Relaxed structures: ZrTaNbVC4

Biaxial strain was applied to ZrTaNbVC4 in the (0001) plane. Positive strain is tensile. Indices refer to the conventional cell of the ordered crystal (R3m). The atoms and the rest of the lattice relaxed, so that the only stress is the imposed one.

ZrTaNbVC4 (R3m), +1% biaxial strain in the (0001) plane, relaxed in PBEsol:
{"group": "R3m", "cell": {"a": 3.164, "c": 30.352}, "sites": [["C", "3a", 0, 0, 0.1226], ["C", "3a", 0, 0, 0.3816], ["C", "3a", 0, 0, 0.6233], ["C", "3a", 0, 0, 0.8723], ["Nb", "3a", 0, 0, 0.2483], ["Ta", "3a", 0, 0, 0.4968], ["V", "3a", 0, 0, 0.7519], ["Zr", "3a", 0, 0, 0.0031]]}

ZrTaNbVC4 (R3m), +2% biaxial strain in the (0001) plane, relaxed in PBEsol:
{"group": "R3m", "cell": {"a": 3.195, "c": 30.136}, "sites": [["C", "3a", 0, 0, 0.1227], ["C", "3a", 0, 0, 0.3815], ["C", "3a", 0, 0, 0.6233], ["C", "3a", 0, 0, 0.8724], ["Nb", "3a", 0, 0, 0.2483], ["Ta", "3a", 0, 0, 0.4967], ["V", "3a", 0, 0, 0.7519], ["Zr", "3a", 0, 0, 0.0032]]}

ZrTaNbVC4 (R3m), +3% biaxial strain in the (0001) plane, relaxed in PBEsol:
{"group": "R3m", "cell": {"a": 3.227, "c": 29.918}, "sites": [["C", "3a", 0, 0, 0.1276], ["C", "3a", 0, 0, 0.3768], ["C", "3a", 0, 0, 0.6185], ["C", "3a", 0, 0, 0.8773], ["Nb", "3a", 0, 0, 0.7517], ["Ta", "3a", 0, 0, 0.5035], ["V", "3a", 0, 0, 0.248], ["Zr", "3a", 0, 0, 0.9966]]}

ZrTaNbVC4 (R3m), +3% biaxial strain in the (0001) plane, other dimensions held, relaxed in PBEsol:
{"group": "R3m", "cell": {"a": 3.227, "c": 30.563}, "sites": [["C", "3a", 0, 0, 0.1277], ["C", "3a", 0, 0, 0.3769], ["C", "3a", 0, 0, 0.6186], ["C", "3a", 0, 0, 0.8769], ["Nb", "3a", 0, 0, 0.7517], ["Ta", "3a", 0, 0, 0.5032], ["V", "3a", 0, 0, 0.248], ["Zr", "3a", 0, 0, 0.9969]]}
